Relaxed structures from a DFT study of Sn on Se's site in GeSe (Pnma)

They can include metastable forms and reference structures, such as a clean host or a free molecule. Learned potentials proposed many of the starting structures, and made any amorphous part.

A periodic cell (Ge24Se23Sn, charge -2), relaxed in r2SCAN+rVV10:
48
Lattice="0 -3.7969 -9.0978 0 -11.3908 0 -10.9665 0 -4.5489" pbc="T T T"
Se -9.229 -12.232 -11.5
Se -9.283 -8.496 -11.514
Se -9.214 -4.746 -11.489
Ge -6.753 -12.125 -10.872
Ge -6.723 -4.832 -10.902
Ge -6.835 -8.456 -10.756
Ge -1.398 -12.408 -9.503
Ge -1.395 -8.599 -9.473
Ge -1.436 -4.772 -9.466
Sn -7.132 -2.789 -9.222
Se -7.203 -10.334 -9.122
Se -7.216 -6.599 -9.119
Se -3.897 -12.372 -9.043
Se -3.881 -8.626 -8.965
Se -3.93 -4.867 -9.042
Ge -9.688 -10.397 -8.514
Ge -9.721 -6.6 -8.547
Ge -9.682 -2.789 -8.504
Ge -4.896 -2.951 -7.569
Ge -4.115 -10.57 -7.29
Ge -4.124 -6.707 -7.306
Se -9.331 -8.494 -6.853
Se -9.418 -4.72 -6.856
Se -9.362 -12.275 -6.813
Se -1.609 -10.505 -6.801
Se -1.613 -6.674 -6.798
Se -1.524 -2.887 -6.753
Ge -6.918 -4.659 -6.381
Ge -6.869 -12.272 -6.347
Ge -6.82 -8.496 -6.325
Ge -1.25 -8.595 -5.16
Ge -1.013 -12.486 -5.136
Ge -1.156 -4.706 -5.128
Se -7.134 -6.56 -4.704
Se -7.15 -2.801 -4.695
Se -7.127 -10.377 -4.612
Se -3.575 -12.44 -4.48
Se -3.703 -8.621 -4.484
Se -3.663 -4.803 -4.519
Ge -9.612 -6.589 -4.117
Ge -9.625 -2.796 -4.088
Ge -9.633 -10.398 -3.999
Ge -4.084 -10.578 -2.858
Ge -4.067 -6.691 -2.825
Ge -4.121 -2.923 -2.845
Se -1.656 -10.495 -2.113
Se -1.602 -6.702 -2.094
Se -1.681 -2.904 -2.053

A periodic cell (Ge24Se23Sn), relaxed in r2SCAN+rVV10:
48
Lattice="0 -3.7969 -9.0978 0 -11.3908 0 -10.9665 0 -4.5489" pbc="T T T"
Ge -9.543 -6.519 -12.976
Se -9.049 -12.267 -11.53
Se -9.171 -8.493 -11.45
Se -8.866 -4.608 -11.362
Ge -6.56 -12.148 -10.754
Ge -6.717 -8.478 -10.696
Ge -6.231 -4.77 -10.551
Ge -1.433 -12.387 -9.632
Ge -1.425 -8.583 -9.616
Ge -1.45 -4.8 -9.623
Se -7.153 -10.36 -9.051
Sn -7.23 -2.753 -9.101
Se -7.121 -6.626 -9.007
Se -3.855 -12.437 -8.939
Se -3.841 -8.64 -8.939
Se -3.846 -4.839 -8.855
Ge -9.681 -6.594 -8.652
Ge -9.689 -10.398 -8.634
Ge -9.847 -2.811 -8.481
Ge -4.101 -10.538 -7.252
Ge -4.038 -6.792 -7.169
Ge -4.034 -2.94 -7.151
Se -9.58 -12.263 -6.852
Se -9.413 -8.484 -6.945
Se -9.532 -4.711 -6.859
Se -1.508 -6.721 -6.763
Se -1.531 -2.876 -6.766
Se -1.595 -10.517 -6.745
Ge -7.117 -12.356 -6.493
Ge -6.879 -8.431 -6.492
Ge -7.063 -4.559 -6.492
Ge -1.294 -8.601 -5.063
Ge -1.242 -4.759 -5.068
Ge -1.309 -12.393 -5.023
Se -7.073 -10.416 -4.82
Se -7.119 -6.503 -4.814
Se -3.739 -4.814 -4.667
Se -7.15 -2.773 -4.721
Se -3.842 -12.408 -4.585
Se -3.811 -8.613 -4.567
Ge -9.548 -6.61 -4.072
Ge -9.462 -10.44 -3.995
Ge -4.396 -2.947 -2.983
Ge -4.288 -10.527 -2.926
Ge -4.263 -6.692 -2.943
Se -1.847 -10.502 -2.189
Se -1.804 -6.691 -2.2
Se -1.937 -2.89 -2.151

A periodic cell (Ge24Se23Sn, charge -1, atomic moments summing to 0.6 μB), relaxed in r2SCAN+rVV10:
48
Lattice="0 -3.7969 -9.0978 0 -11.3908 0 -10.9665 0 -4.5489" pbc="T T T"
Se -9.253 -8.487 -11.494
Se -9.128 -12.286 -11.436
Se -9.072 -4.703 -11.445
Ge -6.801 -8.472 -10.788
Ge -6.636 -12.199 -10.75
Ge -6.549 -4.738 -10.724
Ge -1.338 -12.377 -9.647
Ge -1.371 -8.572 -9.628
Ge -1.372 -4.796 -9.625
Se -7.139 -10.332 -9.117
Se -7.139 -6.632 -9.105
Se -3.772 -12.417 -8.965
Se -3.807 -8.631 -8.965
Sn -7.166 -2.761 -9.003
Se -3.804 -4.81 -8.933
Ge -9.65 -10.399 -8.61
Ge -9.655 -6.604 -8.616
Ge -9.798 -2.802 -8.494
Ge -4.095 -10.53 -7.287
Ge -4.068 -6.74 -7.25
Ge -4.052 -2.928 -7.236
Se -9.37 -8.505 -6.927
Se -9.464 -4.743 -6.858
Se -9.478 -12.242 -6.846
Se -1.601 -10.5 -6.715
Se -1.559 -6.702 -6.742
Se -1.552 -2.884 -6.731
Ge -6.978 -12.338 -6.464
Ge -6.967 -4.574 -6.496
Ge -6.856 -8.459 -6.364
Ge -1.299 -12.403 -5.003
Ge -1.309 -8.587 -5.043
Ge -1.281 -4.77 -5.029
Se -7.119 -10.379 -4.694
Se -7.168 -6.539 -4.747
Se -7.149 -2.789 -4.737
Se -3.786 -4.816 -4.613
Se -3.829 -12.401 -4.537
Se -3.821 -8.605 -4.537
Ge -9.582 -6.647 -4.053
Ge -9.526 -10.397 -3.982
Ge -9.597 -2.762 -4.012
Ge -4.257 -10.523 -2.877
Ge -4.26 -6.707 -2.896
Ge -4.372 -2.925 -2.926
Se -1.769 -10.497 -2.197
Se -1.753 -6.686 -2.204
Se -1.854 -2.883 -2.167

A periodic cell (Ge24Se23Sn), relaxed in r2SCAN+rVV10:
48
Lattice="0 -3.7969 -9.0978 0 -11.3908 0 -10.9665 0 -4.5489" pbc="T T T"
Ge -9.536 -6.498 -12.953
Se -9.302 -12.189 -11.602
Se -9.206 -8.479 -11.425
Se -9.151 -4.464 -11.346
Ge -6.83 -12.195 -11.019
Ge -6.736 -8.618 -10.742
Ge -5.738 -4.918 -10.339
Ge -1.467 -12.327 -9.6
Ge -1.435 -8.535 -9.607
Sn -7.455 -3.017 -9.601
Se -7.198 -10.505 -9.113
Se -7.002 -6.726 -9.052
Se -3.898 -12.406 -8.953
Se -3.843 -8.6 -8.923
Se -3.763 -4.766 -8.75
Ge -9.577 -6.576 -8.664
Ge -9.693 -10.446 -8.602
Ge -9.89 -2.849 -8.476
Ge -4.135 -10.505 -7.261
Ge -4.029 -6.781 -7.099
Ge -4.085 -2.817 -7.101
Se -9.365 -8.477 -6.989
Se -9.48 -12.306 -6.831
Se -1.499 -6.724 -6.802
Se -9.462 -4.707 -6.848
Se -1.625 -10.493 -6.745
Se -1.581 -2.839 -6.738
Ge -6.992 -12.253 -6.367
Ge -6.862 -8.45 -6.413
Ge -6.988 -4.54 -6.419
Ge -1.272 -8.583 -5.086
Ge -1.182 -4.758 -5.09
Ge -1.321 -12.364 -5.004
Se -7.143 -6.488 -4.784
Se -7.179 -10.358 -4.679
Se -3.682 -4.829 -4.657
Se -3.863 -12.382 -4.577
Se -3.79 -8.594 -4.582
Se -7.154 -2.733 -4.605
Ge -9.624 -6.499 -4.154
Ge -9.656 -10.367 -4.058
Ge -4.452 -2.924 -3
Ge -4.226 -10.495 -2.91
Ge -4.225 -6.662 -2.942
Se -1.792 -10.46 -2.189
Se -1.782 -6.655 -2.196
Se -1.989 -2.842 -2.141
Ge -1.35 -0.97 -0.581

A periodic cell (Ge24Se23Sn, charge -2), relaxed in r2SCAN+rVV10:
48
Lattice="0 -3.7969 -9.0978 0 -11.3908 0 -10.9665 0 -4.5489" pbc="T T T"
Se -9.251 -8.504 -11.523
Se -9.161 -4.791 -11.483
Se -9.149 -12.32 -11.375
Ge -6.796 -8.497 -10.828
Ge -6.678 -4.752 -10.766
Ge -6.665 -12.269 -10.726
Ge -1.32 -12.368 -9.601
Ge -1.368 -8.573 -9.594
Ge -1.339 -4.789 -9.593
Se -7.117 -10.349 -9.143
Se -7.117 -6.67 -9.143
Sn -7.216 -2.81 -8.961
Se -3.765 -12.424 -8.919
Se -3.812 -8.619 -8.937
Se -3.774 -4.813 -8.921
Ge -9.617 -10.421 -8.568
Ge -9.607 -6.63 -8.563
Ge -9.829 -2.844 -8.569
Ge -4.086 -10.524 -7.253
Ge -4.075 -6.722 -7.227
Ge -4.064 -2.948 -7.218
Se -9.424 -12.272 -6.864
Se -9.331 -8.531 -6.886
Se -9.318 -4.769 -6.879
Se -1.58 -10.49 -6.692
Se -1.561 -6.698 -6.719
Se -1.548 -2.896 -6.678
Ge -6.744 -4.449 -6.63
Ge -6.892 -12.314 -6.472
Ge -6.832 -8.475 -6.239
Ge -1.219 -12.415 -4.973
Ge -1.283 -8.578 -5.029
Ge -1.217 -4.768 -4.975
Se -7.061 -2.78 -4.772
Se -7.11 -10.405 -4.606
Se -7.14 -6.603 -4.648
Se -3.772 -12.411 -4.512
Se -3.807 -8.621 -4.514
Se -3.749 -4.809 -4.534
Ge -9.528 -6.686 -4.057
Ge -9.547 -2.837 -4.11
Ge -9.524 -10.408 -3.964
Ge -4.236 -10.54 -2.859
Ge -4.326 -6.733 -2.88
Ge -4.356 -2.919 -2.906
Se -1.748 -10.491 -2.156
Se -1.781 -6.693 -2.152
Se -1.823 -2.878 -2.133

A periodic cell (Ge48Se47Sn, charge -2), relaxed in r2SCAN+rVV10:
96
Lattice="-10.9665 0 9.0978 10.9665 0 9.0978 0 11.3908 9.0978" pbc="T T T"
Se -1.558 0.943 2.363
Ge -1.293 2.832 4.061
Sn 3.94 0.953 4.499
Ge 1.38 4.745 5.079
Ge 1.337 0.949 5.166
Ge 6.223 0.928 6.023
Ge -4.153 0.943 6.321
Se 1.577 2.877 6.843
Se 1.63 6.643 6.768
Se -1.658 0.946 6.941
Se -1.62 4.732 6.918
Ge 4.062 2.83 7.316
Ge -1.367 2.846 8.635
Ge -1.352 6.663 8.595
Se 3.857 0.952 9.031
Se -7.061 0.945 9.09
Se 7.183 2.821 9.15
Se 3.881 4.751 9.059
Se -3.858 2.851 9.219
Se -3.839 6.662 9.158
Ge 1.365 0.951 9.645
Ge 1.357 8.533 9.631
Ge -9.557 0.951 9.654
Ge 1.387 4.753 9.652
Ge 6.909 0.945 10.844
Ge 6.886 4.696 10.84
Ge -4.073 8.575 10.848
Ge -4.105 0.94 10.925
Ge -4.155 4.75 10.91
Se 1.657 2.846 11.34
Se -9.255 2.879 11.314
Se 1.701 10.411 11.315
Se 1.655 6.64 11.366
Se -1.577 8.545 11.442
Se -1.6 0.944 11.476
Se -1.601 4.747 11.463
Ge 4.153 2.818 11.946
Ge -6.741 2.975 11.872
Ge 4.21 10.319 11.868
Ge 4.15 6.626 11.951
Ge -6.815 6.668 11.951
Ge -1.321 6.647 13.136
Ge -1.369 2.838 13.196
Ge -1.29 10.447 13.162
Se 3.828 0.945 13.645
Se -3.87 2.9 13.636
Se 3.877 4.715 13.639
Se -7.085 4.798 13.64
Se 3.877 8.491 13.639
Se -7.089 8.575 13.638
Se 7.145 2.825 13.725
Se 7.144 6.615 13.719
Se -3.824 6.664 13.728
Se -3.821 10.454 13.722
Ge 1.375 4.732 14.202
Ge 1.376 8.549 14.183
Ge 1.264 0.952 14.296
Ge -4.098 4.733 15.401
Ge 6.86 4.73 15.42
Ge 6.87 8.541 15.394
Ge -4.103 8.552 15.422
Se -1.552 0.942 15.941
Se 1.664 2.863 15.943
Se 1.633 6.649 15.873
Se 1.585 10.415 15.945
Se -1.594 4.729 15.963
Se -1.614 8.547 16.015
Se 9.372 8.546 15.962
Ge -6.832 6.632 16.438
Ge 4.139 6.659 16.433
Ge 4.076 10.467 16.42
Ge 4.171 2.852 16.483
Ge -6.797 10.432 16.484
Ge -1.267 2.775 17.615
Ge 9.706 10.499 17.614
Ge -1.358 6.614 17.692
Ge -1.367 10.436 17.729
Se 3.874 4.784 18.13
Se -7.1 8.503 18.134
Se 3.89 8.54 18.154
Se -3.843 6.617 18.254
Se -3.858 10.427 18.314
Se 7.188 10.453 18.257
Ge 1.367 4.752 18.725
Ge 1.396 8.539 18.747
Ge -4.155 8.528 20.004
Se 1.661 10.447 20.434
Se -1.584 4.734 20.533
Se 1.658 6.646 20.457
Se -1.604 8.523 20.552
Ge 4.16 10.47 21.041
Ge -1.319 6.624 22.231
Ge -1.363 10.436 22.281
Se -3.871 10.37 22.724
Ge 1.373 8.56 23.295
Se 1.665 10.427 25.037

A periodic cell (Ge48Se47Sn), relaxed in r2SCAN+rVV10:
96
Lattice="-10.9665 0 9.0978 10.9665 0 9.0978 0 11.3908 9.0978" pbc="T T T"
Se -1.6 0.968 2.286
Ge -1.337 2.846 4.001
Sn 3.719 0.979 4.504
Ge 1.315 4.822 5.064
Ge 1.11 0.966 5.282
Ge -4.201 0.967 6.256
Se 1.608 6.697 6.775
Se -1.723 0.967 6.923
Se 1.432 2.925 6.851
Se -1.651 4.758 6.868
Ge 3.9 2.796 7.208
Ge -1.421 2.878 8.602
Ge -1.353 6.664 8.556
Se 3.811 0.968 8.963
Se 3.881 4.719 8.967
Se -7.067 0.975 9.079
Se 7.118 2.852 9.093
Se -3.853 6.681 9.122
Se -3.909 2.88 9.163
Ge 1.315 0.968 9.61
Ge 1.38 4.777 9.603
Ge -9.535 0.971 9.699
Ge 1.402 8.596 9.686
Ge 6.857 0.967 10.805
Ge 6.85 4.748 10.796
Ge -4.114 8.575 10.807
Ge -4.151 0.961 10.853
Ge -4.154 4.786 10.857
Se 1.628 2.865 11.295
Se 1.664 6.652 11.335
Se -1.627 0.965 11.38
Se -9.203 2.865 11.38
Se -1.612 4.772 11.397
Se -1.601 8.576 11.397
Se 1.796 10.484 11.39
Ge 4.129 2.85 11.88
Ge 4.158 6.626 11.938
Ge -6.818 6.703 11.942
Ge -6.66 3.031 11.958
Ge 4.351 10.313 11.974
Ge -1.338 2.868 13.076
Ge -1.348 6.669 13.092
Ge -1.338 10.482 13.103
Se 3.85 0.964 13.582
Se 3.858 4.716 13.599
Se -7.114 8.61 13.605
Se -3.841 2.851 13.691
Se 7.121 2.858 13.67
Se -7.119 4.854 13.669
Se -3.85 6.668 13.669
Se 7.129 6.659 13.671
Se 3.867 8.476 13.664
Se -3.848 10.467 13.668
Ge 1.328 8.513 14.142
Ge 1.357 0.966 14.202
Ge 1.353 4.726 14.17
Ge -4.034 0.958 15.416
Ge -4.118 4.772 15.381
Ge 6.827 4.761 15.367
Ge 6.851 8.54 15.386
Ge -4.15 8.566 15.366
Se -1.559 0.961 15.95
Se 1.642 2.858 15.894
Se -1.615 4.759 15.931
Se 1.609 6.638 15.852
Se 9.355 8.558 15.945
Se 1.437 10.399 15.942
Se -1.656 8.564 15.953
Ge 3.908 10.529 16.309
Ge -6.842 6.663 16.418
Ge 4.124 6.662 16.409
Ge 4.154 2.87 16.467
Ge -6.808 10.462 16.477
Ge -1.337 2.877 17.649
Ge -1.35 6.658 17.637
Ge -1.415 10.443 17.69
Ge 9.622 10.444 17.662
Se 3.863 4.793 18.131
Se -7.091 8.536 18.144
Se 3.875 8.602 18.058
Se -3.848 6.641 18.208
Se 7.114 10.471 18.197
Se -3.902 10.442 18.257
Ge 1.376 8.55 18.706
Ge 1.383 4.745 18.77
Ge -4.143 8.533 19.946
Se 1.653 6.675 20.434
Se 1.63 10.465 20.393
Se -1.601 4.744 20.487
Se -1.604 8.547 20.485
Ge 4.131 10.473 20.979
Ge -1.336 6.65 22.179
Ge -1.321 10.454 22.165
Se -3.824 10.457 22.791
Ge 1.347 8.604 23.285
Se 1.646 10.474 25.001

A periodic cell (Ge24Se23Sn, charge -2), relaxed in r2SCAN+rVV10:
48
Lattice="0 -3.7969 -9.0978 0 -11.3908 0 -10.9665 0 -4.5489" pbc="T T T"
Ge -9.556 -14.191 -13.037
Se -9.252 -8.493 -11.506
Se -9.149 -4.771 -11.47
Se -9.17 -12.277 -11.398
Ge -6.802 -8.492 -10.774
Ge -6.695 -12.236 -10.733
Ge -6.664 -4.729 -10.74
Ge -1.344 -12.354 -9.529
Ge -1.41 -8.552 -9.474
Ge -1.352 -4.76 -9.541
Se -7.182 -10.34 -9.109
Se -7.147 -6.646 -9.106
Se -3.821 -4.794 -8.967
Sn -7.135 -2.796 -8.954
Se -3.818 -12.378 -8.949
Se -3.878 -8.605 -8.936
Ge -9.64 -6.619 -8.551
Ge -9.776 -2.835 -8.563
Ge -9.673 -10.427 -8.548
Ge -4.156 -6.684 -7.258
Ge -4.251 -2.929 -7.313
Ge -4.154 -10.515 -7.241
Se -9.358 -8.526 -6.868
Se -9.376 -4.747 -6.859
Se -9.435 -12.28 -6.845
Se -1.634 -6.657 -6.763
Se -1.634 -10.457 -6.738
Se -1.629 -2.876 -6.713
Ge -6.909 -12.307 -6.457
Ge -6.828 -4.559 -6.531
Ge -6.862 -8.487 -6.278
Ge -1.275 -8.539 -5.094
Ge -1.195 -12.4 -5.041
Ge -1.214 -4.713 -5.027
Se -7.078 -2.788 -4.754
Se -7.176 -6.576 -4.698
Se -7.145 -10.396 -4.616
Se -3.714 -12.39 -4.461
Se -3.756 -8.569 -4.48
Se -3.713 -4.776 -4.469
Ge -9.565 -6.646 -4.074
Ge -9.539 -2.815 -4.087
Ge -4.184 -10.496 -2.829
Ge -4.172 -6.68 -2.801
Ge -4.259 -2.881 -2.822
Se -1.72 -10.45 -2.123
Se -1.693 -6.66 -2.089
Se -1.763 -2.872 -2.065

A periodic cell (Ge24Se23Sn, charge -2), relaxed in r2SCAN+rVV10:
48
Lattice="0 -3.7969 -9.0978 0 -11.3908 0 -10.9665 0 -4.5489" pbc="T T T"
Se -9.278 -8.484 -11.571
Se -9.197 -4.755 -11.532
Se -9.205 -12.288 -11.437
Ge -6.744 -12.212 -10.765
Ge -6.845 -8.478 -10.822
Ge -6.726 -4.72 -10.789
Ge -1.367 -12.351 -9.57
Ge -1.378 -4.768 -9.557
Ge -1.445 -8.574 -9.483
Se -7.177 -6.634 -9.153
Se -7.229 -10.322 -9.147
Se -3.836 -12.396 -8.976
Se -3.921 -8.609 -8.984
Se -3.845 -4.791 -8.992
Sn -7.245 -2.782 -9
Ge -9.722 -10.395 -8.568
Ge -9.665 -6.6 -8.593
Ge -9.866 -2.813 -8.577
Ge -4.156 -10.518 -7.274
Ge -4.177 -6.692 -7.29
Ge -4.167 -2.927 -7.305
Se -9.45 -12.257 -6.878
Se -9.384 -8.499 -6.903
Se -9.381 -4.738 -6.901
Se -1.633 -10.468 -6.782
Se -1.644 -6.677 -6.806
Se -1.611 -2.884 -6.763
Ge -6.811 -4.453 -6.637
Ge -6.912 -12.305 -6.496
Ge -6.89 -8.451 -6.285
Ge -1.15 -12.419 -5.077
Ge -1.275 -8.555 -5.139
Ge -1.197 -4.734 -5.072
Se -7.085 -2.772 -4.787
Se -7.184 -6.557 -4.713
Se -7.141 -10.381 -4.646
Se -3.693 -12.405 -4.502
Se -3.766 -8.586 -4.527
Se -3.703 -4.786 -4.518
Ge -9.557 -2.805 -4.153
Ge -9.568 -6.645 -4.124
Ge -9.556 -10.385 -4.019
Ge -4.178 -10.511 -2.874
Ge -4.205 -6.695 -2.858
Ge -4.246 -2.901 -2.868
Se -1.727 -10.459 -2.153
Se -1.731 -6.662 -2.13
Se -1.783 -2.883 -2.076

A periodic cell (Ge24Se23Sn), relaxed in r2SCAN+rVV10:
48
Lattice="0 -3.7969 -9.0978 0 -11.3908 0 -10.9665 0 -4.5489" pbc="T T T"
Se -9.301 -8.495 -11.576
Se -9.371 -4.774 -11.518
Se -9.183 -12.318 -11.386
Ge -6.857 -8.388 -10.866
Ge -6.692 -12.236 -10.724
Ge -7.045 -4.652 -10.647
Ge -1.269 -12.369 -9.598
Ge -1.3 -8.598 -9.581
Se -7.116 -10.279 -9.215
Se -7.26 -6.619 -9.114
Se -3.754 -4.806 -9.074
Se -3.756 -12.402 -8.976
Se -3.783 -8.575 -9.024
Sn -7.226 -2.646 -8.785
Ge -9.57 -10.475 -8.656
Ge -9.723 -6.738 -8.473
Ge -10.353 -3.133 -8.309
Ge -4.175 -6.68 -7.358
Ge -4.116 -10.478 -7.334
Ge -4.1 -2.959 -7.348
Se -9.07 -12.443 -7.125
Se -9.29 -8.649 -6.855
Se -9.348 -4.847 -6.802
Se -1.627 -10.464 -6.714
Se -1.68 -6.651 -6.714
Se -1.623 -2.892 -6.723
Ge -6.62 -4.43 -6.518
Ge -6.587 -12.243 -6.237
Ge -6.801 -8.472 -6.238
Ge -1.328 -12.352 -5.05
Ge -1.391 -4.776 -5.054
Ge -1.316 -8.553 -5.024
Se -7.136 -6.544 -4.698
Se -7.054 -2.771 -4.672
Se -3.812 -12.385 -4.495
Se -7.051 -10.381 -4.517
Se -3.806 -8.57 -4.479
Se -3.829 -4.79 -4.446
Ge -9.562 -2.825 -4.181
Ge -9.54 -6.681 -4.091
Ge -9.508 -10.377 -4.012
Ge -4.204 -10.472 -2.808
Ge -4.23 -6.731 -2.767
Ge -4.218 -2.881 -2.821
Se -1.672 -10.446 -2.214
Se -1.698 -6.685 -2.154
Se -1.63 -2.873 -2.199
Ge -1.267 -0.91 -0.539

A periodic cell (Ge48Se47Sn), relaxed in r2SCAN+rVV10:
96
Lattice="-10.9665 0 9.0978 10.9665 0 9.0978 0 11.3908 9.0978" pbc="T T T"
Se -1.645 0.942 2.281
Ge -1.359 2.836 3.984
Sn 3.772 1.11 4.877
Ge 1.411 4.766 4.989
Ge 0.666 0.763 5.298
Ge -4.144 0.94 6.233
Se 1.74 2.774 6.595
Se -1.582 4.734 6.839
Se 1.632 6.641 6.757
Se -1.597 0.937 6.917
Ge 4.28 2.813 7.315
Ge -1.324 6.658 8.526
Ge -1.334 2.905 8.61
Se 3.931 0.938 8.957
Se -7.109 0.935 9.113
Se -3.85 2.84 9.115
Se 7.113 2.857 9.131
Se 3.871 4.787 9.086
Se -3.842 6.639 9.092
Ge 1.416 0.954 9.555
Ge 1.388 4.72 9.589
Ge 1.32 8.517 9.615
Ge -9.605 0.975 9.685
Ge 6.807 0.932 10.798
Ge -4.131 0.957 10.848
Ge -4.163 4.74 10.81
Ge 6.845 4.752 10.849
Ge -4.149 8.534 10.787
Se 1.649 2.819 11.289
Se 1.571 6.61 11.321
Se 1.522 10.418 11.342
Se -1.615 0.956 11.391
Se -9.261 2.816 11.433
Se -1.625 4.745 11.392
Se -1.626 8.525 11.387
Ge -6.855 6.716 11.836
Ge 4.142 2.841 11.899
Ge 4.079 6.607 11.858
Ge -6.738 2.925 12.018
Ge 3.917 10.484 12.078
Ge -1.328 2.855 13.088
Ge -1.34 6.631 13.104
Ge -1.384 10.428 13.054
Se 3.873 0.945 13.598
Se 3.869 4.726 13.592
Se -7.06 4.869 13.604
Se 3.809 8.482 13.603
Se -7.097 8.582 13.571
Se -3.831 2.847 13.705
Se 7.115 2.846 13.667
Se -3.847 6.647 13.681
Se 7.107 6.639 13.692
Se -3.866 10.432 13.666
Ge 1.369 0.94 14.187
Ge 1.372 4.706 14.194
Ge 1.317 8.441 14.205
Ge -4.032 0.976 15.447
Ge 6.863 4.746 15.402
Ge -4.12 4.762 15.396
Ge -4.121 8.528 15.394
Ge 6.812 8.545 15.397
Se 1.633 2.824 15.9
Se 1.628 6.583 15.907
Se 9.337 8.554 15.931
Se 1.554 10.347 15.945
Se -1.534 0.952 15.963
Se -1.612 4.75 15.965
Se -1.617 8.537 15.974
Ge 4.104 10.642 16.172
Ge 4.127 2.83 16.502
Ge 4.144 6.64 16.533
Ge -6.836 6.67 16.503
Ge -6.845 10.446 16.501
Ge -1.33 2.861 17.673
Ge -1.336 6.637 17.677
Ge -1.354 10.383 17.734
Ge 9.644 10.426 17.66
Se 3.862 4.71 18.202
Se 3.89 8.512 18.183
Se -7.136 8.566 18.21
Se -3.864 10.443 18.236
Se 7.13 10.434 18.2
Se -3.858 6.649 18.251
Ge 1.436 8.509 18.684
Ge 1.363 4.703 18.817
Ge -4.157 8.552 19.956
Se 1.635 10.461 20.357
Se -1.602 4.746 20.509
Se 1.598 6.64 20.474
Se -1.642 8.551 20.52
Ge 4.124 10.452 20.961
Ge -1.35 6.659 22.224
Ge -1.382 10.457 22.209
Se -3.903 10.484 22.8
Ge 1.372 8.552 23.273
Se 1.634 10.44 24.994

A periodic cell (Ge48Se47Sn), relaxed in r2SCAN+rVV10:
96
Lattice="-10.9665 0 9.0978 10.9665 0 9.0978 0 11.3908 9.0978" pbc="T T T"
Se -1.612 0.962 2.295
Ge -1.34 2.861 3.99
Sn 3.616 0.853 4.253
Ge 1.328 4.782 5.13
Ge 1.093 0.946 5.271
Ge -4.205 0.943 6.236
Se 1.62 6.683 6.836
Se -1.709 0.942 6.895
Se 1.493 2.888 6.887
Se -1.638 4.731 6.897
Ge 3.979 2.821 7.311
Ge -1.401 2.826 8.597
Ge -1.359 6.609 8.624
Se 3.83 0.953 9.043
Se 3.865 4.732 9.035
Se -7.107 0.988 9.085
Se 7.121 2.82 9.096
Se -3.909 2.83 9.163
Se -3.861 6.623 9.164
Ge 1.329 0.957 9.621
Ge 1.357 4.8 9.65
Ge -9.607 0.967 9.707
Ge 1.501 8.732 9.842
Ge -4.143 0.885 10.813
Ge 6.848 0.955 10.836
Ge 6.827 4.739 10.758
Ge -4.173 4.718 10.882
Ge -4.104 8.532 10.859
Se 1.601 2.855 11.319
Se -9.349 2.952 11.277
Se -1.643 0.907 11.378
Se -1.632 4.712 11.431
Se 1.669 6.69 11.391
Se -1.589 8.543 11.394
Se 1.839 10.665 11.526
Ge -6.835 3.004 11.794
Ge 4.11 2.825 11.882
Ge -6.858 6.64 11.933
Ge 4.177 6.605 11.94
Ge -1.401 2.806 13.12
Ge -1.36 6.63 13.107
Ge -1.346 10.461 13.106
Se 3.853 0.931 13.59
Se 3.877 4.698 13.607
Se -7.137 4.764 13.642
Se -7.118 8.551 13.613
Se -3.881 10.452 13.634
Se -3.908 2.781 13.692
Se 7.116 2.847 13.666
Se -3.872 6.638 13.653
Se 7.127 6.623 13.709
Se 3.982 8.43 13.708
Ge 1.364 4.734 14.137
Ge 1.417 8.578 14.102
Ge 1.36 0.937 14.193
Ge -4.148 8.55 15.343
Ge -4.127 4.749 15.375
Ge 6.833 4.713 15.392
Ge -4.089 0.983 15.51
Ge 6.847 8.408 15.513
Se 1.626 6.662 15.8
Se 1.615 2.849 15.869
Se -1.607 4.716 15.87
Se -1.641 8.545 15.896
Se -1.593 0.918 15.971
Se 9.353 8.514 16.022
Se 1.499 10.393 15.951
Ge 4.127 2.855 16.45
Ge 4.134 6.659 16.397
Ge 3.993 10.492 16.379
Ge -6.826 6.674 16.479
Ge -6.816 10.477 16.494
Ge -1.322 2.858 17.628
Ge -1.377 6.626 17.577
Ge -1.39 10.405 17.646
Ge 9.595 10.427 17.73
Se 3.832 4.793 18.098
Se -3.878 6.562 18.078
Se 3.874 8.57 18.105
Se -7.029 8.575 18.216
Se -3.895 10.402 18.195
Se 7.09 10.438 18.24
Ge 1.326 4.807 18.663
Ge 1.378 8.535 18.695
Ge -4.204 8.471 19.844
Se 1.617 6.658 20.418
Se 1.608 10.433 20.408
Se -1.632 4.761 20.471
Se -1.656 8.519 20.469
Ge 4.113 10.424 20.993
Ge -5.861 10.273 21.411
Ge -1.259 10.397 22.107
Ge -1.343 6.643 22.18
Se -3.782 10.397 22.962
Ge 1.359 8.559 23.313
Se 1.636 10.449 25.011

A periodic cell (Ge24Se23Sn), relaxed in r2SCAN+rVV10:
48
Lattice="0 -3.7969 -9.0978 0 -11.3908 0 -10.9665 0 -4.5489" pbc="T T T"
Se -9.294 -8.481 -11.582
Se -9.268 -4.723 -11.516
Se -9.252 -12.299 -11.44
Ge -6.872 -8.437 -10.827
Ge -6.809 -12.218 -10.731
Ge -6.866 -4.727 -10.739
Ge -1.367 -12.352 -9.626
Ge -1.376 -8.618 -9.581
Se -7.228 -10.304 -9.173
Se -7.269 -6.628 -9.135
Se -3.798 -4.805 -9.069
Se -3.842 -12.409 -8.997
Se -3.854 -8.566 -9.033
Sn -7.187 -2.758 -8.903
Ge -9.719 -10.42 -8.617
Ge -9.752 -6.635 -8.551
Ge -10.451 -2.943 -8.227
Ge -4.195 -10.485 -7.352
Ge -4.187 -6.681 -7.346
Ge -4.093 -2.952 -7.329
Se -9.339 -12.31 -6.961
Se -9.397 -8.545 -6.9
Se -9.371 -4.766 -6.858
Se -1.68 -10.457 -6.756
Se -1.679 -6.651 -6.753
Se -1.625 -2.885 -6.76
Ge -6.681 -4.448 -6.519
Ge -6.806 -12.294 -6.43
Ge -6.894 -8.45 -6.314
Ge -1.343 -12.336 -5.094
Ge -1.351 -8.549 -5.065
Ge -1.401 -4.777 -5.073
Se -7.185 -6.531 -4.737
Se -7.094 -2.746 -4.727
Se -3.834 -12.385 -4.558
Se -7.123 -10.363 -4.628
Se -3.846 -8.573 -4.536
Se -3.871 -4.801 -4.523
Ge -9.545 -10.377 -4.052
Ge -9.581 -6.628 -4.125
Ge -9.58 -2.784 -4.141
Ge -4.264 -10.491 -2.883
Ge -4.303 -2.871 -2.903
Ge -4.317 -6.729 -2.838
Se -1.754 -10.434 -2.233
Se -1.791 -6.68 -2.182
Se -1.686 -2.87 -2.187
Ge -1.317 -0.887 -0.546
